Y6ScAlN8 (R-3m)

Y6ScAlN8 was modelled from Y6ScInN8 (R-3m; itself made from Y3ScN4 by substitution) by replacing In by Al.

Structure relaxed by r2SCAN in the program VASP. Relaxed separately: PBEsol (VASP) and the machine-learned potential PET-OMAD-S.

Computing times, on virtual CPUs of a shared Intel Xeon server
Method | k-points | One run
r2SCAN (VASP) | 8×8×8 | 2.9 min on 16 CPUs
PBEsol (VASP) | 8×8×8 | 3.9 min on 8 CPUs
PET-OMAD-S | n/a | under 1 s on 1 CPU
One run is the wall time to compute the 16-atom cell from scratch, at fixed geometry with those k-points, plus any analysis of its bands, orbitals and charges, which differs between methods.

Band gap (eV): r2SCAN gives 0.60, PBEsol gives 0.10
Formation energy (eV/atom): r2SCAN gives −1.873, PBEsol gives −1.755, PET-OMAD-S gives −1.753
Volume per atom (Å³): r2SCAN gives 13.46, PBEsol gives 13.16, PET-OMAD-S gives 13.13
Bulk modulus (GPa): PET-OMAD-S gives 174
Harmonic-mean electron mass (m_e): r2SCAN gives 0.260
Harmonic-mean hole mass (m_e): r2SCAN gives 0.43

In r2SCAN the gap is indirect; the valence edge is mainly N p; the conduction edge is mainly Y d.

At 0 K, PET-OMAD-S finds no imaginary vibration in a supercell of 64 atoms.

The crystal is trigonal (R-3m). Its primitive cell in extended XYZ format, in Å:
16
Lattice="-1.6858 0 2.9199 -1.6858 0 -2.9199 1.6858 -21.873 0.9733" pbc="T T T"
N -1.686 -9.83 0.973
N -1.686 -17.739 0.973
N -1.686 -1.279 0.973
N 0 -14.877 1.947
N 0 -20.594 0
N -1.686 -6.996 -0.973
N 0 -12.043 0
N 0 -4.134 0
Sc 0 0 0
Y -1.686 -13.442 0.973
Y -1.686 -5.565 0.973
Y 0 -19.172 1.947
Y -1.686 -2.701 -0.973
Y 0 -16.308 0
Y 0 -8.431 0
Al 0 -10.937 1.947

Y has 6 N at 2.40 to 2.42 Å; Sc has 6 N at 2.33 Å; Al has 6 N at 2.24 Å.